Relaxed structures: LiBaBO3

In LiBaBO3, one Li atom in 4 was replaced by Na, Mn or Pb. All runs used one cell of 24 atoms, in which the atoms and the lattice relaxed.

LiBaBO3 (P21/c), relaxed in PBE0-1/3:
{"group": "P2_1/c", "cell": {"a": 6.489, "b": 7.089, "c": 7.434, "beta": 118.26}, "sites": [["B", "4e", 0.2104, 0.1634, 0.9182], ["Ba", "4e", 0.326, 0.6405, 0.1617], ["Li", "4e", 0.0943, 0.0712, 0.1973], ["O", "4e", 0.0136, 0.1625, 0.7291], ["O", "4e", 0.2562, 0.0068, 0.04], ["O", "4e", 0.3548, 0.1827, 0.4768]]}

Na substituting for Li in LiBaBO3 (P21/c), 1 in 4, relaxed in HSE06:
24
Lattice="6.6226 -0.0135 -0.1234 -0.0155 7.143 0.0685 2.9364 0.0565 6.6145" pbc="T T T"
O 4.118 2.219 0.059
B 4.872 1.128 0.432
O 1.474 7.136 0.444
Ba 1.566 2.572 1.061
Li 6.463 6.617 1.265
O 5.919 4.664 1.453
O 5.439 1.097 1.697
Li 4.845 2.999 1.882
Ba 3.165 6.192 2.318
B 6.579 4.663 2.67
O 3.283 3.472 2.964
O 7.206 5.804 3.112
O 2.311 1.315 3.398
O 6.581 3.509 3.418
B 2.988 2.433 3.829
Ba 6.422 0.973 4.213
Na 4.768 4.15 4.578
O 4.089 6.243 4.911
O 3.386 2.507 5.156
Li 3.002 0.61 5.346
Ba 7.981 4.601 5.56
O 8.007 0.1 6.219
B 4.643 6.155 6.181
O 5.416 5.073 6.548

Na substituting for Li in LiBaBO3 (P21/c), 1 in 4, relaxed in PBEsol:
24
Lattice="6.5147 -0.0214 -0.0763 -0.0231 7.1255 0.0862 2.9346 0.07 6.5745" pbc="T T T"
O 4.041 2.232 0.084
O 1.498 0.015 0.362
B 4.785 1.131 0.47
Ba 1.514 2.569 1.083
Li 6.373 6.607 1.327
O 5.841 4.654 1.475
O 5.369 1.111 1.738
Li 4.761 3.007 1.89
Ba 3.157 6.183 2.311
B 6.507 4.653 2.698
O 3.221 3.498 2.973
O 7.108 5.811 3.156
O 2.29 1.3 3.384
O 6.537 3.48 3.432
B 2.948 2.434 3.825
Ba 6.31 0.972 4.25
Na 4.738 4.131 4.583
O 4.024 6.203 4.902
O 3.354 2.5 5.159
Li 2.973 0.605 5.311
Ba 7.923 4.6 5.552
O 7.885 0.083 6.239
B 4.606 6.136 6.171
O 5.374 5.046 6.551

Na substituting for Li in LiBaBO3 (P21/c), 1 in 4, relaxed in r2SCAN:
24
Lattice="6.5397 -0.0215 -0.0464 -0.0228 7.1826 0.0837 2.9764 0.0681 6.6089" pbc="T T T"
O 4.095 2.263 0.114
O 1.482 7.174 0.44
B 4.823 1.158 0.504
Ba 1.522 2.581 1.105
Li 6.398 6.674 1.361
O 5.842 4.721 1.512
O 5.414 1.142 1.764
Li 4.799 3.044 1.92
Ba 3.192 6.222 2.314
B 6.518 4.71 2.725
O 3.255 3.506 3.017
O 7.107 5.866 3.191
O 2.33 1.309 3.425
O 6.567 3.532 3.441
B 3.016 2.426 3.853
Ba 6.323 0.996 4.32
Na 4.776 4.165 4.61
O 4.008 6.211 4.96
O 3.482 2.461 5.164
Li 3.001 0.594 5.338
Ba 7.992 4.647 5.579
B 4.628 6.162 6.208
O 7.942 0.104 6.319
O 5.41 5.082 6.572

Na substituting for Li in LiBaBO3 (P21/c), 1 in 4, relaxed in r2SCAN+rVV10:
24
Lattice="6.4765 -0.0217 -0.0222 -0.0225 7.1644 0.0895 2.9721 0.0737 6.5844" pbc="T T T"
O 4.06 2.271 0.125
O 1.481 7.162 0.441
B 4.776 1.163 0.521
Ba 1.499 2.575 1.113
Li 6.346 6.666 1.39
O 5.792 4.716 1.519
O 5.37 1.151 1.781
Li 4.756 3.048 1.923
Ba 3.189 6.206 2.308
B 6.467 4.706 2.733
O 3.227 3.509 3.024
O 7.04 5.866 3.205
O 2.321 1.299 3.418
O 6.527 3.524 3.441
B 3.003 2.416 3.848
Ba 6.25 1.001 4.337
Na 4.754 4.152 4.611
O 3.977 6.185 4.954
O 3.483 2.442 5.154
Li 2.982 0.588 5.315
Ba 7.953 4.643 5.565
B 4.605 6.142 6.199
O 7.875 0.103 6.326
O 5.379 5.061 6.567

Na substituting for Li in LiBaBO3 (P21/c), 1 in 4, relaxed in PBE0-1/3:
24
Lattice="6.5813 -0.0153 -0.104 -0.0171 7.1337 0.0729 2.937 0.0601 6.593" pbc="T T T"
O 4.101 2.224 0.072
B 4.847 1.136 0.448
O 1.471 7.124 0.44
Ba 1.547 2.565 1.071
Li 6.427 6.616 1.287
O 5.875 4.671 1.467
O 5.423 1.111 1.705
Li 4.818 3.004 1.884
Ba 3.165 6.18 2.309
B 6.542 4.665 2.676
O 3.267 3.469 2.97
O 7.159 5.805 3.121
O 2.312 1.309 3.395
O 6.559 3.509 3.413
B 2.987 2.423 3.824
Ba 6.378 0.979 4.227
Na 4.755 4.14 4.575
O 4.051 6.213 4.911
O 3.398 2.488 5.143
Li 2.994 0.603 5.328
Ba 7.961 4.604 5.547
O 7.965 0.103 6.226
B 4.622 6.138 6.17
O 5.393 5.06 6.535

Mn substituting for Li in LiBaBO3 (P21/c), 1 in 4, spin-polarized, relaxed in HSE06:
24
Lattice="6.7269 -0.0226 -0.1275 -0.0258 7.0409 0.0561 2.9807 0.0408 6.6193" pbc="T T T"
O 4.191 2.19 0.094
O 1.484 0.016 0.312
B 4.958 1.11 0.456
Ba 1.578 2.601 1.056
Li 6.575 6.48 1.269
O 6.14 4.509 1.389
O 5.558 1.08 1.707
Li 4.973 2.969 1.848
Ba 3.195 6.117 2.283
B 6.539 4.672 2.741
O 3.381 3.436 2.943
O 7.469 5.682 3.042
O 2.343 1.325 3.455
O 6.528 3.471 3.538
B 3.114 2.392 3.811
Ba 6.529 0.88 4.212
Mn 4.89 4.233 4.411
O 3.665 2.461 5.082
O 3.783 5.881 5.058
Li 3.006 0.58 5.373
Ba 8.124 4.522 5.554
O 8.129 0.076 6.238
B 4.572 5.996 6.202
O 5.484 4.988 6.447

Mn substituting for Li in LiBaBO3 (P21/c), 1 in 4, spin-polarized, relaxed in r2SCAN:
24
Lattice="6.6055 0.0025 -0.0251 0.0016 7.0856 0.0412 3.0278 0.0388 6.6194" pbc="T T T"
O 4.141 2.244 0.149
O 1.499 0.028 0.314
B 4.876 1.145 0.532
Ba 1.515 2.63 1.13
O 5.993 4.604 1.447
Li 6.518 6.558 1.362
O 5.477 1.124 1.788
Li 4.882 3.023 1.886
Ba 3.262 6.14 2.27
B 6.415 4.74 2.809
O 3.332 3.481 3.018
O 7.339 5.771 3.109
O 2.383 1.307 3.488
O 6.523 3.479 3.544
B 3.136 2.386 3.847
Ba 6.406 0.923 4.343
Mn 4.921 4.244 4.439
O 3.9 5.945 5.026
O 3.74 2.433 5.102
Li 3.042 0.57 5.366
Ba 8.112 4.564 5.572
B 4.645 6.032 6.211
O 8.054 0.078 6.341
O 5.505 4.988 6.49

Mn substituting for Li in LiBaBO3 (P21/c), 1 in 4, spin-polarized, relaxed in PBE0-1/3:
24
Lattice="6.7241 -0.0263 -0.1324 -0.0298 7.0153 0.0557 2.9742 0.0387 6.6009" pbc="T T T"
O 4.186 2.179 0.091
O 1.479 0.018 0.311
B 4.955 1.105 0.451
Ba 1.573 2.59 1.061
Li 6.564 6.456 1.253
O 6.141 4.492 1.374
O 5.558 1.079 1.695
Li 4.977 2.958 1.842
Ba 3.195 6.097 2.268
B 6.545 4.653 2.721
O 3.387 3.418 2.936
O 7.48 5.649 3.019
O 2.344 1.318 3.45
O 6.515 3.457 3.518
B 3.113 2.381 3.803
Ba 6.527 0.864 4.193
Mn 4.872 4.215 4.406
O 3.655 2.455 5.074
O 3.748 5.851 5.055
Li 2.996 0.575 5.359
Ba 8.108 4.499 5.53
O 8.12 0.071 6.219
B 4.549 5.971 6.186
O 5.465 4.968 6.421
